Tetragonal Ti3NbCo8 from first principles

The starting structure is that of TiCo2 (Fd-3m), with 1/4 of the Ti replaced by Nb in one ordered arrangement.

We optimised the atoms and lattice with plane-wave PBEsol in VASP, keeping the symmetry. For comparison we relaxed it with the machine-learned potential PET-OMat-S.

Computing times, on virtual CPUs of a shared server
Method | k-points | One run
PBEsol (VASP) | 6×6×5 | 4.2 min on 1 CPU
PET-OMat-S | n/a | under 1 s on 1 CPU
One run is the wall time to compute the 12-atom cell from scratch, at fixed geometry with those k-points, plus any analysis of its bands, orbitals and charges, which differs between methods.

The density of states is a broadened average over interpolated bands, and can be 20% or more from the value at the Fermi level itself. The properties listed below are for a state with no moment on Co. The k-mesh alone can make changes of about 3% in the density of states, so its trend here is hardly resolved.

The crystal is tetragonal (P-4m2). Its primitive cell in POSCAR format:
Ti3NbCo8
1.0
3.2837 0 3.2837
3.2837 0 -3.2837
0 6.5677 0
Ti Co Nb
3 8 1
Direct
0 0.5 0.7451
0.5 0 0.2549
0 0 0.5
0.25 0.5 0.3757
0.75 0.5 0.3757
0 0.2486 0.1251
0 0.7514 0.1251
0.7514 0 0.8749
0.2486 0 0.8749
0.5 0.75 0.6243
0.5 0.25 0.6243
0.5 0.5 0

Property | Method and value
Formation energy (eV/atom) | PBEsol gives −0.311, PET-OMat-S gives −0.273
Volume per atom (Å³) | PBEsol gives 11.80, PET-OMat-S gives 12.33
Bulk modulus (GPa) | PET-OMat-S gives 184
Density of states within 0.4 eV of E_F (states/eV per atom) | PBEsol gives 1.42

It has no band gap in PBEsol, and the states at the Fermi level are mainly Co d.

At 0 K, PET-OMat-S finds no imaginary vibration in a supercell of 48 atoms.